Relaxed structures: LaCuO3

In LaCuO3, one La atom in 8 was replaced by V, Nb or Er. All runs used one cell of 40 atoms, in which the atoms and the lattice relaxed.

LaCuO3 (R-3c), relaxed in HSEsol:
{"group": "R-3c", "cell": {"a": 5.426, "c": 13.025}, "sites": [["Cu", "6b", 0, 0, 0], ["La", "6a", 0, 0, 0.25], ["O", "18e", 0, 0.4535, 0.75]]}

V substituting for La in LaCuO3 (R-3c), 1 in 8, relaxed in PBEsol (doubtful: the result may have an error that comes from the set-up or the analysis):
{"group": "R3", "cell": {"a": 10.891, "c": 13.222}, "sites": [["Cu", "3a", 0, 0, 0.5035], ["Cu", "3a", 0, 0, 0.9878], ["Cu", "9b", 0.0066, 0.5029, 0.0028], ["Cu", "9b", 0.1702, 0.344, 0.8328], ["La", "3a", 0, 0, 0.7503], ["La", "9b", 0.0019, 0.5011, 0.2528], ["La", "9b", 0.1657, 0.349, 0.0828], ["O", "9b", 0.0013, 0.8485, 0.2426], ["O", "9b", 0.0044, 0.2278, 0.752], ["O", "9b", 0.0055, 0.711, 0.7434], ["O", "9b", 0.0504, 0.3813, 0.9233], ["O", "9b", 0.0543, 0.8813, 0.9099], ["O", "9b", 0.0716, 0.1797, 0.4331], ["O", "9b", 0.1532, 0.0412, 0.0832], ["O", "9b", 0.1748, 0.1116, 0.5876], ["V", "3a", 0, 0, 0.1934]]}

V substituting for La in LaCuO3 (R-3c), 1 in 8, relaxed in r2SCAN (doubtful: the result may have an error that comes from the set-up or the analysis):
{"group": "R3", "cell": {"a": 10.937, "c": 13.351}, "sites": [["Cu", "3a", 0, 0, 0.5035], ["Cu", "3a", 0, 0, 0.9884], ["Cu", "9b", 0.0054, 0.5021, 0.0034], ["Cu", "9b", 0.1694, 0.3446, 0.8329], ["La", "3a", 0, 0, 0.7511], ["La", "9b", 0.0025, 0.5007, 0.2528], ["La", "9b", 0.1673, 0.3499, 0.0819], ["O", "9b", 0.0004, 0.8488, 0.2409], ["O", "9b", 0.0045, 0.712, 0.7428], ["O", "9b", 0.0054, 0.2289, 0.7536], ["O", "9b", 0.0503, 0.3825, 0.9245], ["O", "9b", 0.055, 0.8811, 0.9108], ["O", "9b", 0.0721, 0.1792, 0.4318], ["O", "9b", 0.1534, 0.041, 0.0827], ["O", "9b", 0.1747, 0.1107, 0.5881], ["V", "3a", 0, 0, 0.1926]]}

Nb substituting for La in LaCuO3 (R-3c), 1 in 8, relaxed in PBEsol:
40
Lattice="-0.0286 6.2443 4.4498 -5.4289 -3.1015 4.4559 5.4585 -3.1517 4.4567" pbc="T T T"
Cu -2.692 -1.502 2.237
Cu -0.038 3.081 2.228
Nb 0.336 0.195 3.066
O -0.795 -1.237 3.438
O -0.998 1.711 3.357
O 1.626 -2.402 3.669
Cu 0.033 -3.076 4.463
Cu -2.732 1.547 4.474
Cu 2.687 1.508 4.453
Cu -0.037 6.215 4.47
O 0.973 0.574 4.967
O 3.803 -3.658 5.447
La -2.584 -1.549 5.409
La 0.04 2.988 5.404
O 3.846 0.391 5.591
O -2.352 3.131 5.624
La 2.553 -1.628 5.747
O -5.086 -1.716 5.759
O -1.637 0.575 5.751
O 2.674 2.93 5.771
O 0.987 5.256 5.847
O 0.012 -1.813 5.948
Cu -0.033 -0.011 6.678
Cu 2.665 4.655 6.676
O -2.967 -2.939 7.491
O -0.058 1.806 7.498
O -1.12 -5.228 7.701
La -2.674 1.509 7.682
O 2.282 -3.124 7.802
O -3.927 -0.552 7.759
O 1.574 -0.476 7.76
O 5.164 1.491 7.805
La -0.083 -3.085 7.945
La 2.661 1.657 7.937
O -3.776 3.658 7.888
O -1.19 -0.77 8.098
O -1.602 2.403 9.663
O 1.129 -2.109 9.992
O 1.161 2.031 10.039
La -0.091 0.002 10.137

Nb substituting for La in LaCuO3 (R-3c), 1 in 8, relaxed in r2SCAN:
40
Lattice="-0.013 6.2772 4.453 -5.4656 -3.1407 4.472 5.4955 -3.1729 4.486" pbc="T T T"
O 1.038 -0.975 1.4
Cu -0.025 3.103 2.232
Nb 0.348 0.227 3.096
O -0.997 1.75 3.385
O -0.759 -1.189 3.45
O 1.622 -2.468 3.686
Cu 0.04 -3.128 4.493
Cu -2.742 1.532 4.483
Cu 2.714 1.521 4.467
Cu -0.031 6.244 4.483
O 0.989 0.604 5.009
La -2.606 -1.572 5.441
O 3.805 -3.726 5.47
La 0.043 3.029 5.45
O 3.88 0.421 5.637
O -2.368 3.128 5.646
La 2.6 -1.643 5.745
O -5.154 -1.748 5.773
O -1.648 0.555 5.771
O 2.707 2.97 5.77
O 0.037 -1.838 5.948
Cu 2.766 -4.702 6.719
Cu -0.032 -0.033 6.695
Cu 2.689 4.674 6.703
O -0.062 1.795 7.532
O -2.98 -3.004 7.55
La -2.694 1.498 7.719
O -1.141 -5.287 7.75
O 2.322 -3.159 7.816
O -3.946 -0.594 7.773
O 1.589 -0.51 7.786
O 5.242 1.504 7.842
La -0.061 -3.138 7.947
La 2.696 1.632 7.944
O -3.776 3.683 7.906
O -1.195 -0.813 8.106
O -1.585 2.42 9.695
O 1.151 -2.167 10.023
O 1.163 2.002 10.082
La -0.079 -0.039 10.16

Er substituting for La in LaCuO3 (R-3c), 1 in 8, spin-polarized, relaxed in PBEsol:
{"group": "R32", "cell": {"a": 10.941, "c": 12.954}, "sites": [["Cu", "6c", 0, 0, 0.2487], ["Cu", "18f", 0.002, 0.5011, 0.7494], ["Er", "3a", 0, 0, 0], ["La", "3b", 0, 0, 0.5], ["La", "9d", 0, 0.5, 0], ["La", "9e", 0, 0.499, 0.5], ["O", "9d", 0, 0.281, 0], ["O", "9d", 0, 0.7894, 0], ["O", "9e", 0, 0.2229, 0.5], ["O", "9e", 0, 0.721, 0.5], ["O", "18f", 0.0541, 0.1634, 0.1632], ["O", "18f", 0.0556, 0.8879, 0.6674]]}
